Relaxed structures: GaMoO4F

Films of GaMoO4F were cut with (001) or (100) faces. Each has the bulk's composition, and bare surfaces. Indices refer to the conventional cell of the ordered crystal (P4/nmm). The in-plane lattice was held at the bulk's, and all atoms relaxed.

GaMoO4F (P4/nmm), relaxed in r2SCAN (VASP):
{"group": "P4/nmm", "origin": 2, "cell": {"a": 6.785, "c": 3.986}, "sites": [["F", "2c", 0.25, 0.25, 0.2516], ["Ga", "2c", 0.25, 0.25, 0.7405], ["Mo", "2a", 0.25, 0.75, 0], ["O", "8i", 0.0346, 0.75, 0.2481]]}

GaMoO4F (P4/nmm), relaxed in LDA (SIESTA):
{"group": "P4/nmm", "origin": 2, "cell": {"a": 6.742, "c": 3.942}, "sites": [["F", "2c", 0.25, 0.25, 0.2462], ["Ga", "2c", 0.25, 0.25, 0.7384], ["Mo", "2a", 0.25, 0.75, 0], ["O", "8i", 0.0348, 0.75, 0.2551]]}

The (001) surface of GaMoO4F (P4/nmm), 8.0 Å film, relaxed in r2SCAN (VASP):
28
Lattice="6.7846 0 0 0 6.7846 0 0 0 19.0417" pbc="T T F"
O 0 1.496 6.456
O 1.896 3.392 6.456
O 4.888 3.392 6.456
O 0 5.289 6.456
F 3.392 0 6.559
Ga 0 3.392 6.766
Mo 0 0 7.428
Mo 3.392 3.392 7.428
Ga 3.392 0 8.377
O 1.422 0 8.458
O 5.362 0 8.458
O 3.392 1.97 8.458
O 3.392 4.814 8.458
F 0 3.392 8.658
F 3.392 0 10.383
O 0 1.422 10.584
O 1.97 3.392 10.584
O 4.814 3.392 10.584
O 0 5.362 10.584
Ga 0 3.392 10.665
Mo 0 0 11.614
Mo 3.392 3.392 11.614
Ga 3.392 0 12.276
F 0 3.392 12.483
O 1.496 0 12.586
O 5.289 0 12.586
O 3.392 1.896 12.586
O 3.392 4.888 12.586

The (001) surface of GaMoO4F (P4/nmm), 8.0 Å film, relaxed in PBEsol (VASP):
28
Lattice="6.7783 0 0 0 6.7783 0 0 0 19.0417" pbc="T T F"
O 0 1.495 6.444
O 1.895 3.389 6.444
O 4.884 3.389 6.444
O 0 5.284 6.444
F 3.389 0 6.535
Ga 0 3.389 6.772
Mo 0 0 7.417
Mo 3.389 3.389 7.417
Ga 3.389 0 8.348
O 1.42 0 8.449
O 5.358 0 8.449
O 3.389 1.969 8.449
O 3.389 4.81 8.449
F 0 3.389 8.662
F 3.389 0 10.38
O 0 1.42 10.593
O 1.969 3.389 10.593
O 4.81 3.389 10.593
O 0 5.358 10.593
Ga 0 3.389 10.694
Mo 0 0 11.625
Mo 3.389 3.389 11.625
Ga 3.389 0 12.27
F 0 3.389 12.507
O 1.495 0 12.598
O 5.284 0 12.598
O 3.389 1.895 12.598
O 3.389 4.884 12.598

The (001) surface of GaMoO4F (P4/nmm), 8.0 Å film, relaxed in HSE06 (VASP):
28
Lattice="6.7699 0 0 0 6.7699 0 0 0 19.0417" pbc="T T F"
O 0 1.489 6.448
O 1.896 3.385 6.448
O 4.874 3.385 6.448
O 0 5.281 6.448
F 3.385 0 6.534
Ga 0 3.385 6.765
Mo 0 0 7.406
Mo 3.385 3.385 7.406
Ga 3.385 0 8.343
O 1.413 0 8.424
O 5.357 0 8.424
O 3.385 1.972 8.424
O 3.385 4.797 8.424
F 0 3.385 8.661
F 3.385 0 10.381
O 0 1.413 10.618
O 1.972 3.385 10.618
O 4.797 3.385 10.618
O 0 5.357 10.618
Ga 0 3.385 10.699
Mo 0 0 11.636
Mo 3.385 3.385 11.636
Ga 3.385 0 12.277
F 0 3.385 12.508
O 1.489 0 12.593
O 5.281 0 12.593
O 3.385 1.896 12.593
O 3.385 4.874 12.593

The (001) surface of GaMoO4F (P4/nmm), 8.0 Å film, relaxed in LDA (SIESTA):
28
Lattice="6.7422 0 0 0 6.7422 0 0 0 19.0417" pbc="T T F"
O 0 1.486 6.468
O 1.885 3.371 6.468
O 4.857 3.371 6.468
O 0 5.257 6.468
F 3.371 0 6.572
Ga 0 3.371 6.791
Mo 0 0 7.455
Mo 3.371 3.371 7.455
Ga 3.371 0 8.374
O 1.416 0 8.497
O 5.326 0 8.497
O 3.371 1.955 8.497
O 3.371 4.787 8.497
F 0 3.371 8.665
F 3.371 0 10.377
O 0 1.416 10.544
O 1.955 3.371 10.544
O 4.787 3.371 10.544
O 0 5.326 10.544
Ga 0 3.371 10.668
Mo 0 0 11.587
Mo 3.371 3.371 11.587
Ga 3.371 0 12.251
F 0 3.371 12.47
O 1.486 0 12.574
O 5.257 0 12.574
O 3.371 1.885 12.574
O 3.371 4.857 12.574

The (100) surface of GaMoO4F (P4/nmm), 13.6 Å film, relaxed in r2SCAN (VASP):
28
Lattice="6.7846 0 0 0 3.9857 0 0 0 26.0874" pbc="T T F"
O 3.392 1.014 6.501
O 1.81 3.03 7.713
O 4.975 3.03 7.713
Mo 3.392 3.931 7.802
F 0 1.029 7.985
Ga 0 2.98 8.12
O 3.392 0.919 9.305
O 0 2.965 9.991
Ga 3.392 1.003 11.226
O 1.465 1 11.344
O 5.32 1 11.344
F 3.392 2.955 11.263
Mo 0 0.022 11.417
O 0 3.053 12.894
O 3.392 0.933 13.194
O 1.927 2.986 14.743
O 4.857 2.986 14.743
Mo 3.392 3.964 14.67
F 0 1.03 14.825
Ga 0 2.982 14.861
O 3.392 1.021 16.096
O 0 3.067 16.783
Ga 3.392 1.006 17.967
F 3.392 2.956 18.102
Mo 0 0.055 18.286
O 1.582 0.956 18.374
O 5.202 0.956 18.374
O 0 2.972 19.587

The (100) surface of GaMoO4F (P4/nmm), 13.6 Å film, relaxed in HSE06 (VASP):
28
Lattice="6.7699 0 0 0 4.0283 0 0 0 26.0874" pbc="T T F"
O 3.385 1.013 6.535
O 1.807 3.086 7.721
O 4.963 3.086 7.721
Mo 3.385 3.972 7.814
F 0 1.058 7.979
Ga 0 2.988 8.123
O 3.385 0.888 9.317
O 0 3.014 9.994
Ga 3.385 1.009 11.235
O 1.456 0.984 11.345
O 5.314 0.984 11.345
F 3.385 2.958 11.275
Mo 0 0.017 11.413
O 0 3.107 12.882
O 3.385 0.921 13.205
O 1.929 3.045 14.743
O 4.841 3.045 14.743
Mo 3.385 4.011 14.675
F 0 1.07 14.813
Ga 0 3.019 14.852
O 3.385 1.014 16.094
O 0 3.14 16.77
Ga 3.385 1.04 17.965
F 3.385 2.97 18.109
Mo 0 0.057 18.274
O 1.578 0.942 18.366
O 5.192 0.942 18.366
O 0 3.015 19.552

The (100) surface of GaMoO4F (P4/nmm), 13.6 Å film, relaxed in LDA (SIESTA):
28
Lattice="6.7422 0 0 0 3.9422 0 0 0 26.0874" pbc="T T F"
O 3.371 1.025 6.547
O 1.804 2.965 7.755
O 4.938 2.965 7.755
Mo 3.371 3.882 7.848
F 0 0.995 8
Ga 0 2.936 8.148
O 3.371 0.94 9.333
O 0 2.901 10.01
Ga 3.371 0.998 11.241
F 3.371 2.942 11.286
Mo 0 0.019 11.426
O 1.455 1.014 11.354
O 5.288 1.014 11.354
O 0 2.989 12.893
O 3.371 0.953 13.195
O 1.916 2.928 14.733
O 4.826 2.928 14.733
Mo 3.371 3.923 14.662
F 0 1 14.801
Ga 0 2.944 14.847
O 3.371 1.041 16.077
O 0 3.002 16.755
Ga 3.371 1.006 17.939
F 3.371 2.947 18.087
Mo 0 0.06 18.239
O 1.567 0.977 18.333
O 5.175 0.977 18.333
O 0 2.917 19.54
